Relaxed structures: Mn2Sb2Te5

Shear strain was applied to Mn2Sb2Te5 between [1-100] and [0001]. The strain is the decrease of the right angle between them, in hundredths of a radian. Indices refer to the conventional cell of the ordered crystal (P-3m1). Only the atoms relaxed in the strained cells.

Mn2Sb2Te5 (P-3m1), spin-polarized, relaxed in rev-vdW-DF2 (VASP):
{"group": "P-3m1", "cell": {"a": 4.188, "c": 16.959}, "sites": [["Mn", "2d", "1/3", "2/3", 0.9045], ["Sb", "2c", 0, 0, 0.311], ["Te", "1a", 0, 0, 0], ["Te", "2d", "1/3", "2/3", 0.1867], ["Te", "2d", "1/3", "2/3", 0.5851]]}

Mn2Sb2Te5 (P-3m1), +1.5% shear strain between [1-100] and [0001], spin-polarized, relaxed in rev-vdW-DF2 (VASP):
{"group": "C2/m", "cell": {"a": 7.254, "b": 4.188, "c": 16.959, "beta": 90.86}, "sites": [["Mn", "4i", 0.1661, 0.5, 0.9046], ["Sb", "4i", 0.0048, 0, 0.3109], ["Te", "2a", 0, 0, 0], ["Te", "4i", 0.16, 0.5, 0.5852], ["Te", "4i", 0.1677, 0.5, 0.1866]]}

Mn2Sb2Te5 (P-3m1), +3% shear strain between [1-100] and [0001], spin-polarized, relaxed in rev-vdW-DF2 (VASP):
{"group": "C2/m", "cell": {"a": 7.254, "b": 4.188, "c": 16.961, "beta": 91.72}, "sites": [["Mn", "4i", 0.1659, 0.5, 0.9048], ["Sb", "4i", 0.0088, 0, 0.3104], ["Te", "2a", 0, 0, 0], ["Te", "4i", 0.1543, 0.5, 0.5858], ["Te", "4i", 0.168, 0.5, 0.1864]]}

Mn2Sb2Te5 (P-3m1), +4.5% shear strain between [1-100] and [0001], spin-polarized, relaxed in rev-vdW-DF2 (VASP):
{"group": "C2/m", "cell": {"a": 7.255, "b": 4.188, "c": 16.963, "beta": 92.58}, "sites": [["Mn", "4i", 0.1656, 0.5, 0.905], ["Sb", "4i", 0.0131, 0, 0.3098], ["Te", "2a", 0, 0, 0], ["Te", "4i", 0.1481, 0.5, 0.5865], ["Te", "4i", 0.1688, 0.5, 0.1861]]}
